Orthorhombic SrPb2Cr3O9 from first principles

The starting structure is that of Sr2CaTi3O9 (Fmm2), with Ti replaced by Cr, Ca replaced by Sr, and Sr replaced by Pb.

Method
VASP relaxed the atoms and the lattice in PBE+U, with PBE PAW potentials (O, Cr_pv, Sr_sv, Pb_d), a 520 eV cutoff, Gaussian smearing of 0.05 eV, U = 3.7 eV on Cr d and 4×4×4 k-points along the computed cell's own vectors. r2SCAN was run once at that geometry, with no U, from the same starting spins. Its potential for Cr has the 3p shell in the core. The spins are collinear and spin–orbit coupling is left out, so no moment has an orbital part. An atom's moment is the part within a sphere round it, so the atoms' moments needn't add up to the cell's. In a test, such moments on V to Ni lay typically 0.2 to 0.4 μB from measured ordered moments. In a test, a search of spin orders like the one below ended with antiparallel spins for three in four known antiferromagnets, and with parallel ones for seven in eight ferromagnets.

Computing times, on virtual CPUs of a shared server
Method | k-points | Work | Runs | Total CPU time
PBE+U (VASP) | 4×4×4 | 1 cell of 30 atoms, relaxed | 7 | 9.6 h
r2SCAN (VASP) | 4×4×4 | 1 cell of 30 atoms, fixed geometry | 1 | 2.5 h
A total includes any relaxation, mostly from another method's geometry, and further runs for band edges, spin states, other properties or references, whose cells and meshes can differ.

A machine-learned potential finds that the relaxed structure, once disturbed, distorts and gains about 7 meV per atom or more. In a metal, r2SCAN tends to overstate moments. The PBE+U formation energy is against the pure elements, each relaxed by the same method but with no U on Cr. It includes the fitted corrections of Wang et al. (2021) that the Materials Project uses: −0.687 eV for each O and −1.999 eV for each Cr. In a test on known compounds, such values lay typically 0.05 eV per atom from measured enthalpies, and over 0.18 in one case of ten. It doesn't show whether the crystal is stable against other compounds.

Structure
The crystal is orthorhombic (Fmm2). Its 30-atom cell in JSON:
{"lattice_angstrom": [[-3.9307, 0.0, -3.9035], [3.9307, 0.0, -3.9035], [-3.9307, -11.732, 0.0]], "species": ["O", "O", "O", "O", "O", "O", "O", "O", "O", "O", "O", "O", "O", "O", "O", "O", "O", "O", "Cr", "Cr", "Cr", "Cr", "Cr", "Cr", "Sr", "Sr", "Pb", "Pb", "Pb", "Pb"], "fractional": [[0.8354, 0.1953, 0.0], [0.1166, 0.85, 0.3283], [0.4448, 0.5217, 0.6717], [0.85, 0.1166, 0.6717], [0.1953, 0.8354, 0.0], [0.5217, 0.4448, 0.3283], [0.1678, 0.9725, 0.8046], [0.3909, 0.5115, 0.1206], [0.7649, 0.2368, 0.4718], [0.5115, 0.3909, 0.8794], [0.9725, 0.1678, 0.1954], [0.2368, 0.7649, 0.5282], [0.4882, 0.014, 0.15], [0.7451, 0.7451, 0.5], [0.014, 0.4882, 0.85], [0.2451, 0.2451, 0.5], [0.6382, 0.864, 0.85], [0.864, 0.6382, 0.15], [0.8361, 0.1664, 0.8359], [0.1664, 0.8361, 0.1641], [0.4962, 0.4962, 0.5], [0.672, 0.3305, 0.1641], [0.9962, 0.9962, 0.5], [0.3305, 0.672, 0.8359], [0.5841, 0.9191, 0.335], [0.9191, 0.5841, 0.665], [0.2324, 0.2324, 0.0], [0.0828, 0.4359, 0.3531], [0.4359, 0.0828, 0.6469], [0.7453, 0.7453, 0.0]]}

Spin moments in μB, in the same order of atoms:
PBE+U: 0.00 0.01 −0.01 0.01 0.00 −0.01 0.00 0.00 0.00 0.00 0.00 0.00 0.00 −0.01 0.00 0.01 0.00 0.00 2.86 2.86 2.81 −2.86 −2.81 −2.86 0.00 0.00 0.00 0.00 0.00 0.00
r2SCAN: 0.00 0.02 −0.02 0.02 0.00 −0.02 0.00 0.00 0.00 0.00 0.00 0.00 0.01 −0.02 0.01 0.02 −0.01 −0.01 2.70 2.70 2.60 −2.70 −2.60 −2.70 0.00 0.00 0.00 0.00 0.00 0.00

Results
Property | Method and value
Net spin moment of the 30-atom cell | PBE+U gives 0.00 μB, r2SCAN gives 0.00 μB
Formation energy | PBE+U gives −2.071 eV/atom
Volume | PBE+U gives 12.00 Å³ per atom

In PBE+U the state given has antiparallel spins that cancel, and no gap or one of under 0.1 eV. Its spins started with sizes of 4 μB on Cr. The crystal was first relaxed from a start with parallel spins, and two other patterns of signs were then tried at that geometry. The lower lay 8 meV per atom of Cr below the first state, so it was relaxed in its turn and is the one given. The first had parallel spins, with a net moment of 17.16 μB for this cell. So small a difference leaves the true order open. The relaxation kept the symmetry of the atoms and their starting spins. Any distortions of under 0.02 Å were then averaged out.